Relaxed structures: Ta2Ni

The amount of Li in Ta2Ni was varied, by putting it in place of one Ni atom in cells of 24 and 12 atoms. In each cell the atoms and the lattice relaxed.

Ta2Ni (I4/mcm), relaxed in HSE12s (our DFT code):
{"group": "I4/mcm", "cell": {"a": 6.173, "c": 4.847}, "sites": [["Ni", "4a", 0, 0, 0.25], ["Ta", "8h", 0.1591, 0.3409, 0.5]]}

Li substituting for Ni in Ta2Ni (I4/mcm), 12.5% Li, relaxed in r2SCAN (our DFT code):
{"group": "I422", "cell": {"a": 8.757, "c": 9.693}, "sites": [["Li", "2b", 0, 0, 0.5], ["Ni", "2a", 0, 0, 0], ["Ni", "4c", 0, 0.5, 0], ["Ni", "4d", 0, 0.5, 0.25], ["Ni", "4e", 0, 0, 0.2471], ["Ta", "16k", 0.0891, 0.2518, 0.3726], ["Ta", "16k", 0.0934, 0.2509, 0.877]]}

Li substituting for Ni in Ta2Ni (I4/mcm), 12.5% Li, relaxed in PBEsol (our DFT code):
{"group": "I422", "cell": {"a": 8.715, "c": 9.625}, "sites": [["Li", "2b", 0, 0, 0.5], ["Ni", "2a", 0, 0, 0], ["Ni", "4c", 0, 0.5, 0], ["Ni", "4d", 0, 0.5, 0.25], ["Ni", "4e", 0, 0, 0.2475], ["Ta", "16k", 0.0894, 0.2514, 0.3729], ["Ta", "16k", 0.0936, 0.2507, 0.8768]]}

Li substituting for Ni in Ta2Ni (I4/mcm), 12.5% Li, relaxed in r2SCAN+rVV10 (our DFT code):
{"group": "I422", "cell": {"a": 8.731, "c": 9.666}, "sites": [["Li", "2b", 0, 0, 0.5], ["Ni", "2a", 0, 0, 0], ["Ni", "4c", 0, 0.5, 0], ["Ni", "4d", 0, 0.5, 0.25], ["Ni", "4e", 0, 0, 0.2471], ["Ta", "16k", 0.0892, 0.2516, 0.3727], ["Ta", "16k", 0.0933, 0.2509, 0.877]]}

Li substituting for Ni in Ta2Ni (I4/mcm), 12.5% Li, relaxed in HSE06 (our DFT code):
{"group": "I422", "cell": {"a": 8.757, "c": 9.693}, "sites": [["Li", "2b", 0, 0, 0.5], ["Ni", "2a", 0, 0, 0], ["Ni", "4c", 0, 0.5, 0], ["Ni", "4d", 0, 0.5, 0.25], ["Ni", "4e", 0, 0, 0.2464], ["Ta", "16k", 0.089, 0.2518, 0.3724], ["Ta", "16k", 0.0935, 0.2515, 0.8773]]}

Li substituting for Ni in Ta2Ni (I4/mcm), 12.5% Li, relaxed in HSE12s (our DFT code):
{"group": "I422", "cell": {"a": 8.745, "c": 9.692}, "sites": [["Li", "2b", 0, 0, 0.5], ["Ni", "2a", 0, 0, 0], ["Ni", "4c", 0, 0.5, 0], ["Ni", "4d", 0, 0.5, 0.25], ["Ni", "4e", 0, 0, 0.246], ["Ta", "16k", 0.0891, 0.2519, 0.3724], ["Ta", "16k", 0.0933, 0.2514, 0.8771]]}

Li substituting for Ni in Ta2Ni (I4/mcm), 25% Li, relaxed in r2SCAN (our DFT code):
{"group": "P422", "cell": {"a": 6.221, "c": 4.812}, "sites": [["Li", "1b", 0, 0, 0.5], ["Ni", "1a", 0, 0, 0], ["Ni", "1c", 0.5, 0.5, 0], ["Ni", "1d", 0.5, 0.5, 0.5], ["Ta", "8p", 0.1609, 0.3448, 0.7502]]}

Li substituting for Ni in Ta2Ni (I4/mcm), 25% Li, relaxed in PBEsol (our DFT code):
{"group": "P422", "cell": {"a": 6.186, "c": 4.781}, "sites": [["Li", "1b", 0, 0, 0.5], ["Ni", "1a", 0, 0, 0], ["Ni", "1c", 0.5, 0.5, 0], ["Ni", "1d", 0.5, 0.5, 0.5], ["Ta", "8p", 0.1602, 0.3443, 0.7501]]}

Li substituting for Ni in Ta2Ni (I4/mcm), 25% Li, relaxed in LDA (Quantum ESPRESSO):
{"group": "P422", "cell": {"a": 6.125, "c": 4.742}, "sites": [["Li", "1b", 0, 0, 0.5], ["Ni", "1a", 0, 0, 0], ["Ni", "1c", 0.5, 0.5, 0], ["Ni", "1d", 0.5, 0.5, 0.5], ["Ta", "8p", 0.1596, 0.3436, 0.7496]]}

Li substituting for Ni in Ta2Ni (I4/mcm), 25% Li, relaxed in r2SCAN+rVV10 (our DFT code):
{"group": "P422", "cell": {"a": 6.202, "c": 4.798}, "sites": [["Li", "1b", 0, 0, 0.5], ["Ni", "1a", 0, 0, 0], ["Ni", "1c", 0.5, 0.5, 0], ["Ni", "1d", 0.5, 0.5, 0.5], ["Ta", "8p", 0.1607, 0.3446, 0.7501]]}

Li substituting for Ni in Ta2Ni (I4/mcm), 25% Li, relaxed in HSE06 (our DFT code):
{"group": "P422", "cell": {"a": 6.232, "c": 4.8}, "sites": [["Li", "1b", 0, 0, 0.5], ["Ni", "1a", 0, 0, 0], ["Ni", "1c", 0.5, 0.5, 0], ["Ni", "1d", 0.5, 0.5, 0.5], ["Ta", "8p", 0.1612, 0.3458, 0.7493]]}

Li substituting for Ni in Ta2Ni (I4/mcm), 25% Li, relaxed in HSE12s (our DFT code):
{"group": "P422", "cell": {"a": 6.227, "c": 4.796}, "sites": [["Li", "1b", 0, 0, 0.5], ["Ni", "1a", 0, 0, 0], ["Ni", "1c", 0.5, 0.5, 0], ["Ni", "1d", 0.5, 0.5, 0.5], ["Ta", "8p", 0.1614, 0.3461, 0.7496]]}
